Relaxed structures: Hf2Zr2SnS10

Biaxial strain was applied to Hf2Zr2SnS10 in the (0001) plane. Positive strain is tensile. Indices refer to the conventional cell of the ordered crystal (P-3m1). The atoms and the rest of the lattice relaxed, so that the only stress is the imposed one.

Hf2Zr2SnS10 (P-3m1), -0.75% biaxial strain in the (0001) plane, relaxed in PBE+D3(BJ) (GPAW):
{"group": "P-3m1", "cell": {"a": 3.6, "c": 28.824}, "sites": [["Hf", "2c", 0, 0, 0.2985], ["S", "2d", "1/3", "2/3", 0.1504], ["S", "2d", "1/3", "2/3", 0.3492], ["S", "2d", "1/3", "2/3", 0.552], ["S", "2d", "1/3", "2/3", 0.7522], ["S", "2d", "1/3", "2/3", 0.9518], ["Sn", "1b", 0, 0, 0.5], ["Zr", "2c", 0, 0, 0.0993]]}

Hf2Zr2SnS10 (P-3m1), +0.75% biaxial strain in the (0001) plane, relaxed in PBE+D3(BJ) (GPAW):
{"group": "P-3m1", "cell": {"a": 3.655, "c": 28.627}, "sites": [["Hf", "2c", 0, 0, 0.2987], ["S", "2d", "1/3", "2/3", 0.1499], ["S", "2d", "1/3", "2/3", 0.3489], ["S", "2d", "1/3", "2/3", 0.5517], ["S", "2d", "1/3", "2/3", 0.7514], ["S", "2d", "1/3", "2/3", 0.9512], ["Sn", "1b", 0, 0, 0.5], ["Zr", "2c", 0, 0, 0.0994]]}

Hf2Zr2SnS10 (P-3m1), +1.5% biaxial strain in the (0001) plane, relaxed in PBE+D3(BJ) (GPAW):
{"group": "P-3m1", "cell": {"a": 3.682, "c": 28.521}, "sites": [["Hf", "2c", 0, 0, 0.2988], ["S", "2d", "1/3", "2/3", 0.1497], ["S", "2d", "1/3", "2/3", 0.3488], ["S", "2d", "1/3", "2/3", 0.5515], ["S", "2d", "1/3", "2/3", 0.751], ["S", "2d", "1/3", "2/3", 0.9509], ["Sn", "1b", 0, 0, 0.5], ["Zr", "2c", 0, 0, 0.0994]]}

Hf2Zr2SnS10 (P-3m1), +1.5% biaxial strain in the (0001) plane, other dimensions held, relaxed in PBE+D3(BJ) (GPAW):
{"group": "P-3m1", "cell": {"a": 3.682, "c": 28.726}, "sites": [["Hf", "2c", 0, 0, 0.2987], ["S", "2d", "1/3", "2/3", 0.1493], ["S", "2d", "1/3", "2/3", 0.3483], ["S", "2d", "1/3", "2/3", 0.5512], ["S", "2d", "1/3", "2/3", 0.7509], ["S", "2d", "1/3", "2/3", 0.9507], ["Sn", "1b", 0, 0, 0.5], ["Zr", "2c", 0, 0, 0.0993]]}
